Ni5PdB6 (Cm)

This crystal was modelled from PtB (R-3m) by replacing 83.3% of the Pt by Ni in an ordered pattern, then replacing Pt by Pd.

Our DFT code relaxed the cell in r2SCAN, with our DFT code's soft PAW datasets, plane waves to 500 eV, Gaussian smearing of 0.1 eV. A copy was also relaxed with the hybrid HSE06 (our DFT code), PBEsol (our DFT code) and the machine-learned potential PET-OMat-S.

Computing times, on virtual CPUs of a shared AMD EPYC server
Method | k-points | One run
r2SCAN (our DFT code) | 7×7×6 | 2 min on 1 CPU
PBEsol (our DFT code) | 7×7×6 | 71 s on 1 CPU
r2SCAN+rVV10 (our DFT code) | 7×7×6 | 71 s on 1 CPU
MS0 (VASP) | 7×7×6 | not given
HSE06 (our DFT code) | 7×7×6 | 1.9 min on 6 CPUs
PET-OMat-S | n/a | 1 s on 1 CPU
One run is the wall time to compute the 12-atom cell from scratch, at fixed geometry with those k-points, plus any analysis of its bands, orbitals and charges, which differs between methods.

The properties listed below are for a state with no moment on Ni. HSE06 tends to make a metal's bands too wide and its moments too large, so a GGA is often nearer to measurement. The density of states is a broadened average over interpolated bands, and can be 20% or more from the value at the Fermi level itself.

Formation energy (eV/atom): r2SCAN gives −0.063, HSE06 gives −0.066, PBEsol gives −0.104, PET-OMat-S gives −0.051
Volume per atom (Å³): r2SCAN gives 9.13, HSE06 gives 9.06, PBEsol gives 9.00, PET-OMat-S gives 9.29
Bulk modulus (GPa): PBEsol gives 203, PET-OMat-S gives 184
Density of states within 0.4 eV of E_F (states/eV per atom): r2SCAN gives 0.27, HSE06 gives 0.15, PBEsol gives 0.31
Shear modulus (GPa): PBEsol gives 74, PET-OMat-S gives 57
Debye temperature from elasticity (K): PBEsol gives 517, PET-OMat-S gives 458
Highest phonon at Γ (cm⁻¹): r2SCAN gives 776, PBEsol gives 782, PET-OMat-S gives 739

It has no band gap in r2SCAN. It has none in HSE06 either.

At 0 K, r2SCAN finds no imaginary vibration at the zone centre.

Monoclinic, Cm (No. 8), with a = 4.836 Å, b = 8.383 Å, c = 5.640 Å, β = 106.5°
B 4b (0.194, 0.171, 0.073), 2a (0.685, 0, 0.073), 4b (0.473, 0.166, 0.921), 2a (0.974, 0, 0.914)
Ni 4b (0.065, 0.171, 0.702), 2a (0.573, 0, 0.702), 4b (0.099, 0.334, 0.299)
Pd 2a (0.107, 0, 0.321)